Relaxed structures: Ca4Ga2Al

Films of Ca4Ga2Al were cut with (0001) or (10-11) faces. Each has the bulk's composition, and bare surfaces. Indices refer to the conventional cell of the ordered crystal (R-3m). The in-plane lattice was held at the bulk's, and all atoms relaxed.

Ca4Ga2Al (R-3m), relaxed in PBEsol (GPAW):
{"group": "R-3m", "cell": {"a": 5.111, "c": 25.11}, "sites": [["Al", "3a", 0, 0, 0], ["Ca", "6c", 0, 0, 0.1268], ["Ca", "6c", 0, 0, 0.3782], ["Ga", "6c", 0, 0, 0.2546]]}

The (0001) surface of Ca4Ga2Al (R-3m), 16.7 Å film, relaxed in r2SCAN (VASP):
14
Lattice="5.1621 0 0 -2.581 4.4705 0 0 0 27.7098" pbc="T T F"
Ca 2.581 1.49 6.418
Ga 0 0 7.559
Ca 0 2.98 8.526
Al 2.581 1.49 9.616
Ca 0 0 10.748
Ga 0 2.98 11.658
Ca 2.581 1.49 12.825
Ca 0 2.98 14.885
Ga 2.581 1.49 16.052
Ca 0 0 16.962
Al 0 2.98 18.094
Ca 2.581 1.49 19.184
Ga 0 0 20.151
Ca 0 2.98 21.292

The (0001) surface of Ca4Ga2Al (R-3m), 16.7 Å film, relaxed in PBEsol (GPAW):
14
Lattice="5.1106 0 0 -2.5553 4.4259 0 0 0 27.7098" pbc="T T F"
Ca 2.555 1.475 6.483
Ga 0 0 7.65
Ca 0 2.951 8.567
Al 2.555 1.475 9.661
Ca 0 0 10.801
Ga 0 2.951 11.656
Ca 2.555 1.475 12.848
Ca 0 2.951 14.862
Ga 2.555 1.475 16.054
Ca 0 0 16.909
Al 0 2.951 18.048
Ca 2.555 1.475 19.143
Ga 0 0 20.06
Ca 0 2.951 21.227
